Relaxed structures: Ni2InSb

In Ni2InSb at 4 GPa, every Ni atom was replaced by Co or Ag. Each began in the structure of Ni2InSb, and the atoms and the lattice relaxed at 4 GPa within its symmetry.

Ni2InSb (Fm-3m), at 4 GPa, relaxed in r2SCAN (VASP):
{"group": "Fm-3m", "cell": {"a": 6.267}, "sites": [["In", "4b", 0, 0, 0.5], ["Ni", "8c", 0.25, 0.25, 0.25], ["Sb", "4a", 0, 0, 0]]}

Ni2InSb (Fm-3m), at 4 GPa, relaxed in PBE (CP2K):
{"group": "Fm-3m", "cell": {"a": 6.378}, "sites": [["In", "4b", 0, 0, 0.5], ["Ni", "8c", 0.25, 0.25, 0.25], ["Sb", "4a", 0, 0, 0]]}

Co2InSb (Fm-3m), at 4 GPa, spin-polarized, relaxed in PBEsol (VASP):
{"group": "Fm-3m", "cell": {"a": 6.158}, "sites": [["Co", "8c", 0.25, 0.25, 0.25], ["In", "4b", 0, 0, 0.5], ["Sb", "4a", 0, 0, 0]]}

Co2InSb (Fm-3m), at 4 GPa, spin-polarized, relaxed in r2SCAN (VASP):
{"group": "Fm-3m", "cell": {"a": 6.218}, "sites": [["Co", "8c", 0.25, 0.25, 0.25], ["In", "4b", 0, 0, 0.5], ["Sb", "4a", 0, 0, 0]]}

Co2InSb (Fm-3m), at 4 GPa, spin-polarized, relaxed in PBE (CP2K):
{"group": "Fm-3m", "cell": {"a": 6.291}, "sites": [["Co", "8c", 0.25, 0.25, 0.25], ["In", "4b", 0, 0, 0.5], ["Sb", "4a", 0, 0, 0]]}

Ag2InSb (I4/mmm), at 4 GPa, relaxed in PBEsol (VASP):
{"group": "I4/mmm", "cell": {"a": 4.357, "c": 8.381}, "sites": [["Ag", "4d", 0, 0.5, 0.25], ["In", "2a", 0, 0, 0], ["Sb", "2b", 0, 0, 0.5]]}

Ag2InSb (I4/mmm), at 4 GPa, relaxed in r2SCAN (VASP):
{"group": "I4/mmm", "cell": {"a": 4.384, "c": 8.575}, "sites": [["Ag", "4d", 0, 0.5, 0.25], ["In", "2a", 0, 0, 0], ["Sb", "2b", 0, 0, 0.5]]}

Ag2InSb (I4/mmm), at 4 GPa, relaxed in PBE (CP2K):
{"group": "I4/mmm", "cell": {"a": 4.452, "c": 8.591}, "sites": [["Ag", "4d", 0, 0.5, 0.25], ["In", "2a", 0, 0, 0], ["Sb", "2b", 0, 0, 0.5]]}
